Relaxed structures: GeSi4

One point defect at a time was put into GeSi4: Si vacancy (site 3 of 8); Si vacancy (site 7 of 8); Si interstitial. The perfect cell has 30 atoms. Its lattice was held, and the atoms relaxed.

A neutral Si vacancy (site 3 of 8) in GeSi4 (R3m), 30-atom cell, relaxed in PBEsol (GPAW):
29
Lattice="-5.8201 3.3602 0 5.8201 3.3602 0 0 -2.2402 -15.8296" pbc="T T T"
Si -3.889 2.236 -15.114
Si 0.009 2.236 -15.114
Si 3.88 2.254 -15.095
Ge 0.007 0.005 -14.219
Ge -1.94 3.354 -14.246
Ge 1.933 3.365 -14.219
Si 0.011 0.004 -11.781
Si -1.94 3.343 -11.796
Si 1.929 3.364 -11.781
Si -1.94 1.092 -10.981
Si 1.965 1.129 -10.986
Si -0.025 4.489 -10.986
Si -1.94 1.073 -8.583
Si 1.973 1.128 -8.593
Si -0.033 4.488 -8.593
Si -3.883 2.232 -7.875
Si 0.003 2.232 -7.875
Si 3.88 2.224 -7.631
Si -3.89 2.245 -5.529
Si 0.01 2.245 -5.529
Ge -1.94 3.66 -4.95
Ge -0.27 -0.14 -4.933
Ge 2.21 3.221 -4.933
Si -0.032 -0.01 -2.468
Si -1.94 3.403 -2.477
Si 1.972 3.35 -2.468
Si -1.94 1.141 -1.653
Si 1.93 1.12 -1.665
Si 0.01 4.481 -1.665

A neutral Si vacancy (site 7 of 8) in GeSi4 (R3m), 30-atom cell, relaxed in PBEsol (GPAW):
29
Lattice="-5.8201 3.3602 0 5.8201 3.3602 0 0 -2.2402 -15.8296" pbc="T T T"
Si 0 2.227 -14.973
Si -3.865 2.253 -14.951
Si 3.865 2.253 -14.951
Ge 0 -0.041 -14.059
Ge -1.893 3.388 -14.058
Ge 1.893 3.388 -14.058
Si 0 -0.19 -11.593
Si -1.766 3.458 -11.592
Si 1.766 3.458 -11.592
Si -1.943 1.121 -11.041
Si 1.943 1.121 -11.041
Si 0 4.474 -9.444
Si -1.942 1.117 -8.708
Si 1.942 1.117 -8.708
Si -3.983 2.18 -8.105
Si 3.983 2.18 -8.105
Si 0 2.351 -8.107
Si -3.928 2.213 -5.704
Si 3.928 2.213 -5.704
Si 0 2.286 -5.705
Ge 0 0.024 -4.794
Ge -1.963 3.344 -4.813
Ge 1.963 3.344 -4.813
Si -1.951 3.354 -2.359
Si 1.951 3.354 -2.359
Si 0 0.014 -2.328
Si 0 4.468 -1.551
Si -1.951 1.127 -1.517
Si 1.951 1.127 -1.517

A neutral Si interstitial in GeSi4 (R3m), 30-atom cell, relaxed in PBEsol (GPAW):
31
Lattice="-5.8201 3.3602 0 5.8201 3.3602 0 0 -2.2402 -15.8296" pbc="T T T"
Si -3.88 2.241 -15.167
Si 0 2.241 -15.167
Si 3.88 2.238 -15.002
Ge 0.055 0.032 -14.286
Ge -1.94 3.296 -14.285
Ge 1.885 3.392 -14.286
Si 3.88 2.243 -12.22
Si 0.174 0.106 -11.859
Si -1.94 3.151 -11.866
Si 1.766 3.467 -11.859
Si -1.94 0.962 -10.994
Si 2.08 1.2 -11.005
Si -0.14 4.56 -11.005
Si -1.94 1.098 -8.665
Si 1.959 1.132 -8.673
Si -0.019 4.492 -8.673
Si -3.882 2.242 -7.955
Si 0.002 2.242 -7.955
Si 3.88 2.238 -7.887
Si -3.884 2.242 -5.609
Si 0.004 2.242 -5.609
Si 3.88 2.236 -5.561
Ge 0.001 0.007 -4.781
Ge -1.94 3.345 -4.781
Ge 1.939 3.367 -4.781
Si -0.012 0.01 -2.384
Si -1.94 3.336 -2.386
Si 1.952 3.37 -2.384
Si 1.943 1.12 -1.667
Si -0.003 4.48 -1.667
Si -1.94 1.116 -1.568
